Relaxed structures: Hf3Zr2N5

The amount of C in Hf3Zr2N5 was varied, by putting it in place of one N atom (site 3 of 3) in cells of 20 and 10 atoms. In each cell the atoms and the lattice relaxed.

Hf3Zr2N5 (Immm), relaxed in MS2 (VASP):
{"group": "Immm", "cell": {"a": 3.198, "b": 4.527, "c": 16.033}, "sites": [["Hf", "2c", 0, 0, 0.5], ["Hf", "4i", 0, 0, 0.3006], ["N", "2b", 0, 0.5, 0.5], ["N", "4j", 0, 0.5, 0.0997], ["N", "4j", 0, 0.5, 0.2967], ["Zr", "4i", 0, 0, 0.1003]]}

C substituting for N (site 3 of 3) in Hf3Zr2N5 (Immm), 10% C, relaxed in PBEsol (VASP):
{"group": "C2/m", "cell": {"a": 5.547, "b": 16.006, "c": 5.548, "beta": 109.48}, "sites": [["C", "2d", 0, 0.5, 0.5], ["Hf", "4i", 0.2478, 0.5, 0.2518], ["Hf", "8j", 0.2492, 0.1994, 0.75], ["N", "2a", 0, 0, 0], ["N", "4g", 0, 0.2038, 0], ["N", "4g", 0, 0.3997, 0], ["N", "4h", 0, 0.1, 0.5], ["N", "4h", 0, 0.2968, 0.5], ["Zr", "8j", 0.249, 0.4002, 0.7486]]}

C substituting for N (site 3 of 3) in Hf3Zr2N5 (Immm), 10% C, relaxed in MS2 (VASP):
{"group": "C2/m", "cell": {"a": 5.562, "b": 16.046, "c": 5.563, "beta": 109.48}, "sites": [["C", "2d", 0, 0.5, 0.5], ["Hf", "4i", 0.247, 0.5, 0.2525], ["Hf", "8j", 0.249, 0.1995, 0.7501], ["N", "2a", 0, 0, 0], ["N", "4g", 0, 0.204, 0], ["N", "4g", 0, 0.3996, 0], ["N", "4h", 0, 0.1001, 0.5], ["N", "4h", 0, 0.2966, 0.5], ["Zr", "8j", 0.2488, 0.4002, 0.7483]]}

C substituting for N (site 3 of 3) in Hf3Zr2N5 (Immm), 20% C, relaxed in PBEsol (VASP):
10
Lattice="-3.2126 0 0 0 4.5381 0 -1.6063 2.269 -8.028" pbc="T T T"
Zr -1.606 2.269 -6.427
N -1.606 4.538 -6.412
N -3.213 2.269 -4.751
Hf -3.213 4.538 -4.828
N -1.606 4.538 -3.277
Hf -1.606 2.269 -3.2
N -3.213 2.269 -1.616
Zr -3.213 4.538 -1.601
C -1.606 0 0
Hf -1.606 2.269 0

C substituting for N (site 3 of 3) in Hf3Zr2N5 (Immm), 20% C, relaxed in MS2 (VASP):
10
Lattice="-3.2213 0 0 0 4.5495 0 -1.6106 2.2747 -8.0492" pbc="T T T"
Zr -1.611 2.275 -6.447
N -1.611 4.549 -6.427
N -3.221 2.275 -4.761
Hf -3.221 4.549 -4.84
N -1.611 4.549 -3.288
Hf -1.611 2.275 -3.209
N -3.221 2.275 -1.623
Zr -3.221 4.549 -1.602
C -1.611 0 0
Hf -1.611 2.275 0
